Computed properties of ZrSnSi6C4Ge4 (Amm2)

ZrSnSi6C4Ge4 was built from SnSi3C2Ge2 (Fmm2; itself made from SiC by substitution) by replacing 50% of the Sn by Pb in an ordered pattern, then replacing Pb by Zr.

How was it computed?
The geometry is from r2SCAN (VASP, 520 eV cutoff) under symmetry constraints. Single-point runs followed with the hybrid HSE06 (VASP). Values from the machine-learned potential PET-OMAD-S follow a separate relaxation.

Computing times, on virtual CPUs of a shared Intel Xeon server
Method | k-points | One run
r2SCAN (VASP) | 5×5×5 | not given
r2SCAN (GPAW) | 5×5×5 | 10 min on 8 CPUs
OFR2 (VASP) | 5×5×5 | not given
rSCAN (VASP) | 5×5×5 | not given
HSE06 (VASP) | 6×6×6 | not given
PET-OMAD-S | n/a | under 1 s on 1 CPU
One run is the wall time to compute the 16-atom cell from scratch, at fixed geometry with those k-points, plus any analysis of its bands, orbitals and charges, which differs between methods. HSE06 (VASP) takes its exact exchange from every second k-point along each axis.

The formation energy's elemental references include diamond-cubic C. HSE06 tends to make a metal's bands too wide and its moments too large, so a GGA is often nearer to measurement. The density of states is a broadened average over interpolated bands, and can be 20% or more from the value at the Fermi level itself.

Where are the atoms?
The crystal is orthorhombic (Amm2). Its primitive cell in POSCAR format:
ZrSnSi6C4Ge4
1.0
0 6.3542 0
3.8122 0 5.3504
3.8122 0 -5.3504
C Si Ge Zr Sn
4 6 4 1 1
Direct
0.5 0.71 0.7177
0 0.2204 0.2298
0.5 0.2823 0.29
0 0.7702 0.7796
0.5 0.583 0.417
0 0.0774 0.9226
0.7504 0.6448 0.8401
0.2496 0.1599 0.3552
0.2496 0.6448 0.8401
0.7504 0.1599 0.3552
0.2351 0.2622 0.7378
0.7122 0.7783 0.2217
0.2878 0.7783 0.2217
0.7649 0.2622 0.7378
0.5 0.0694 0.9306
0 0.597 0.403

What does the calculation predict?
Method | Formation energy (eV/atom) | Volume per atom (Å³) | Density of states within 0.4 eV of E_F (states/eV per atom)
r2SCAN | 0.211 | 16.20 | 0.24
HSE06 | n/a | n/a | 0.17
PET-OMAD-S | 0.211 | 16.13 | n/a

It has no band gap in r2SCAN. It has none in HSE06 either. The tight-binding model GFN1-xTB has no result, as it failed a test of convergence.

What is known of its stability?
At 0 K, PET-OMAD-S finds it unstable, with imaginary vibration at the zone centre (down to 45i cm⁻¹). In r2SCAN it is unstable against its elements.